Computed properties of AgCuCdSnSeS3 (P1)

AgCuCdSnSeS3 was derived from AgCuCdSnSe4 (I-4) by replacing 75% of the Se by S in an ordered pattern.

We optimised the atoms and lattice with plane-wave r2SCAN in our DFT code. For comparison we relaxed it with the hybrid HSE06 (our DFT code), PBEsol (our DFT code) and the machine-learned potential PET-OMat-S.

Computing times, on virtual CPUs of a shared AMD EPYC server
Method | k-points | One run
r2SCAN (our DFT code) | 6×6×6 | 3.9 min on 1 CPU
PBEsol (our DFT code) | 6×6×6 | 2.8 min on 1 CPU
sX-LDA (VASP) | 3×3×3 | not given
HSE06 (our DFT code) | 3×3×3 | 2 min on 1 CPU
PET-OMat-S | n/a | under 1 s on 1 CPU
One run is the wall time to compute the 8-atom cell from scratch, at fixed geometry with those k-points, plus any analysis of its bands, orbitals and charges, which differs between methods. Semilocal runs correct the energies, forces and stresses of sX-LDA (VASP) and HSE06 (our DFT code) for a coarse k-mesh, and a single run's time leaves them out.

The formation energy's elemental references include the S8 molecule. The HSE06 k-mesh is coarse, which can put its gap about 0.1 eV off.

The crystal is triclinic (P1). Its primitive cell in extended XYZ format, in Å:
8
Lattice="-2.8303 2.8536 5.9195 2.847 -2.8381 5.9201 2.7916 2.7994 -5.9121" pbc="T T T"
Cu 2.771 0.066 2.877
S -1.336 1.474 7.526
S 1.474 1.357 4.275
S 4.202 1.351 1.607
Se 1.3 1.459 -1.579
Ag 2.741 2.701 6.01
Cd 0.071 0.041 5.951
Sn 0.019 2.817 2.964

Cd has 3 S at 2.54 to 2.55 and 1 Se at 2.64 Å; Cu has 3 S at 2.30 to 2.31 and 1 Se at 2.47 Å; Ag has 3 S at 2.52 to 2.54 and 1 Se at 2.67 Å.

Band gap (eV): r2SCAN gives 0.31, HSE06 gives 1.12, PBEsol gives 0.03
Formation energy (eV/atom): r2SCAN gives −0.479, HSE06 gives −0.482, PBEsol gives −0.371, PET-OMat-S gives −0.371
Volume per atom (Å³): r2SCAN gives 23.59, HSE06 gives 23.91, PBEsol gives 22.94, PET-OMat-S gives 24.24
Bulk modulus (GPa): PBEsol gives 65, PET-OMat-S gives 54
Harmonic-mean electron mass (m_e): r2SCAN gives 0.074, HSE06 gives 0.142
Harmonic-mean hole mass (m_e): r2SCAN gives 0.25, HSE06 gives 0.35

In r2SCAN the gap is direct; the valence edge is mainly S p and Cu d.

At 0 K, r2SCAN finds no imaginary vibration at the zone centre.